Relaxed structures: TaSnSe4

In TaSnSe4, one Ta atom in 4 was replaced by Zr or Bi. All runs used one cell of 24 atoms, in which the atoms and the lattice relaxed.

Zr substituting for Ta in TaSnSe4 (P-3m1), 1 in 4, relaxed in PBE+D3(BJ):
{"group": "P-3m1", "cell": {"a": 7.349, "c": 12.118}, "sites": [["Se", "2d", "1/3", "2/3", 0.3641], ["Se", "2d", "1/3", "2/3", 0.8702], ["Se", "6i", 0.1667, 0.3334, 0.6361], ["Se", "6i", 0.1714, 0.3428, 0.1312], ["Sn", "1b", 0, 0, 0.5], ["Sn", "3f", 0, 0.5, 0.5], ["Ta", "3e", 0, 0.5, 0], ["Zr", "1a", 0, 0, 0]]}

Bi substituting for Ta in TaSnSe4 (P-3m1), 1 in 4, relaxed in PBE+D3(BJ):
{"group": "P-3m1", "cell": {"a": 7.521, "c": 11.948}, "sites": [["Bi", "1a", 0, 0, 0], ["Se", "2d", "1/3", "2/3", 0.3642], ["Se", "2d", "1/3", "2/3", 0.8718], ["Se", "6i", 0.1666, 0.3332, 0.6356], ["Se", "6i", 0.1806, 0.3611, 0.1322], ["Sn", "1b", 0, 0, 0.5], ["Sn", "3f", 0, 0.5, 0.5], ["Ta", "3e", 0, 0.5, 0]]}
